Relaxed structures: Hf2ZrTiO8

A uniaxial stress strained Hf2ZrTiO8 along [001]. Positive strain is tensile. Indices refer to the conventional cell of the ordered crystal (Pm). The atoms and the rest of the lattice relaxed, so that the only stress is the imposed one.

Hf2ZrTiO8 (Pm), relaxed in PBEsol (VASP):
{"group": "Pm", "cell": {"a": 6.329, "b": 3.936, "c": 9.433, "beta": 90.0}, "sites": [["Hf", "1a", 0.9994, 0, 0.3744], ["Hf", "1b", 0.5006, 0.5, 0.8509], ["O", "1a", 0.0004, 0, 0.5945], ["O", "1a", 0.2491, 0, 0.2557], ["O", "1a", 0.5004, 0, 0.9073], ["O", "1a", 0.7484, 0, 0.257], ["O", "1b", 0.2409, 0.5, 0.7404], ["O", "1b", 0.4999, 0.5, 0.0723], ["O", "1b", 0.7609, 0.5, 0.741], ["O", "1b", 0.9999, 0.5, 0.4303], ["Ti", "1b", 0.0006, 0.5, 0.6386], ["Zr", "1a", 0.4994, 0, 0.1374]]}

Hf2ZrTiO8 (Pm), +1% uniaxial strain along [001], relaxed in PBEsol (VASP):
{"group": "Pm", "cell": {"a": 6.29, "b": 3.927, "c": 9.527, "beta": 90.0}, "sites": [["Hf", "1a", 0.9996, 0, 0.6253], ["Hf", "1b", 0.5005, 0.5, 0.1484], ["O", "1a", 0.0003, 0, 0.4065], ["O", "1a", 0.2493, 0, 0.7442], ["O", "1a", 0.5002, 0, 0.0916], ["O", "1a", 0.7487, 0, 0.7432], ["O", "1b", 0.2408, 0.5, 0.2595], ["O", "1b", 0.5, 0.5, 0.9284], ["O", "1b", 0.7606, 0.5, 0.2591], ["O", "1b", 0, 0.5, 0.5689], ["Ti", "1b", 0.0005, 0.5, 0.3619], ["Zr", "1a", 0.4996, 0, 0.8629]]}

Hf2ZrTiO8 (Pm), +2% uniaxial strain along [001], relaxed in PBEsol (VASP):
{"group": "Pm", "cell": {"a": 6.251, "b": 3.918, "c": 9.621, "beta": 90.0}, "sites": [["Hf", "1a", 0.9997, 0, 0.625], ["Hf", "1b", 0.5003, 0.5, 0.1478], ["O", "1a", 0.0002, 0, 0.4076], ["O", "1a", 0.2495, 0, 0.7442], ["O", "1a", 0.5001, 0, 0.0906], ["O", "1a", 0.749, 0, 0.7434], ["O", "1b", 0, 0.5, 0.5681], ["O", "1b", 0.2407, 0.5, 0.2596], ["O", "1b", 0.5001, 0.5, 0.9291], ["O", "1b", 0.7603, 0.5, 0.2592], ["Ti", "1b", 0.0003, 0.5, 0.3623], ["Zr", "1a", 0.4997, 0, 0.8633]]}

Hf2ZrTiO8 (Pm), +3% uniaxial strain along [001], relaxed in PBEsol (VASP):
{"group": "Pm", "cell": {"a": 6.212, "b": 3.909, "c": 9.716, "beta": 90.01}, "sites": [["Hf", "1a", 0.9997, 0, 0.6247], ["Hf", "1b", 0.5002, 0.5, 0.1473], ["O", "1a", 0, 0, 0.4085], ["O", "1a", 0.2495, 0, 0.7442], ["O", "1a", 0.4997, 0, 0.0896], ["O", "1a", 0.7492, 0, 0.7435], ["O", "1b", 0.0001, 0.5, 0.5674], ["O", "1b", 0.2409, 0.5, 0.2597], ["O", "1b", 0.5004, 0.5, 0.9297], ["O", "1b", 0.7601, 0.5, 0.2592], ["Ti", "1b", 0.0003, 0.5, 0.3628], ["Zr", "1a", 0.4998, 0, 0.8636]]}

Hf2ZrTiO8 (Pm), +3% uniaxial strain along [001], other dimensions held, relaxed in PBEsol (VASP):
{"group": "Pm", "cell": {"a": 6.33, "b": 3.936, "c": 9.716, "beta": 90.0}, "sites": [["Hf", "1a", 0, 0, 0.374], ["Hf", "1b", 0.5, 0.5, 0.8517], ["O", "1a", 0.2504, 0, 0.2562], ["O", "1a", 0.4998, 0, 0.9101], ["O", "1a", 0.7497, 0, 0.2561], ["O", "1a", 0.9999, 0, 0.5906], ["O", "1b", 0.24, 0.5, 0.7409], ["O", "1b", 0.5, 0.5, 0.0701], ["O", "1b", 0.7603, 0.5, 0.7412], ["O", "1b", 0.9999, 0.5, 0.4326], ["Ti", "1b", 0, 0.5, 0.6387], ["Zr", "1a", 0.5, 0, 0.1377]]}
